Monoclinic HfNb from first principles

HfNb was modelled from TaNb (P21/m; itself made from Nb by substitution) by replacing Ta by Hf.

How was it computed?
We optimised the atoms and lattice with plane-wave PBEsol in Quantum ESPRESSO, keeping the symmetry. For comparison we relaxed it with the machine-learned potential PET-OMat-S and PBE (VASP).

Computing times, on virtual CPUs of a shared server
Method | k-points | One run
PBEsol (Quantum ESPRESSO) | 12×8×7 | 2.5 min on 8 CPUs
PBE (VASP) | 12×8×7 | not given
r2SCAN (VASP) | 12×8×7 | not given
PET-OMat-S | n/a | under 1 s on 1 CPU
One run is the wall time to compute the 4-atom cell from scratch, at fixed geometry with those k-points, plus any analysis of its bands, orbitals and charges, which differs between methods.

The density of states is a broadened average over interpolated bands, and can be 20% or more from the value at the Fermi level itself. The Fermi velocity is from interpolated bands, which at times puts it 10 to 20% too low.

Where are the atoms?
The crystal is monoclinic (P21/m). Its primitive cell in extended XYZ format, in Å:
4
Lattice="2.9897 0 -0.0702 0 4.637 0 -1.1295 0 5.6351" pbc="T T T"
Nb 0.725 3.478 4.952
Nb 1.135 1.159 0.613
Hf 0.076 3.478 2.038
Hf 1.784 1.159 3.527

What is known of its stability?
At 0 K, PBEsol in the program VASP finds no imaginary vibration at the zone centre. In PBEsol it is unstable against its elements.

What does the calculation predict?
Property | Method and value
Formation energy (eV/atom) | PBEsol gives 0.062, PET-OMat-S gives 0.065, PBE gives 0.062
Volume per atom (Å³) | PBEsol gives 19.44, PET-OMat-S gives 20.23, PBE gives 20.12
Bulk modulus (GPa) | PET-OMat-S gives 117
Density of states at E_F (states/eV per atom) | PBEsol gives 1.34, PBE gives 1.38
Shear modulus (GPa) | PET-OMat-S gives 28
Debye temperature from elasticity (K) | PET-OMat-S gives 196
Highest phonon at Γ (cm⁻¹) | PET-OMat-S gives 174
Mean Fermi velocity (10⁵ m/s) | PBEsol gives 3.0, PBE gives 2.8

It has no band gap in PBEsol, and the states at the Fermi level are mainly Nb d and Hf d.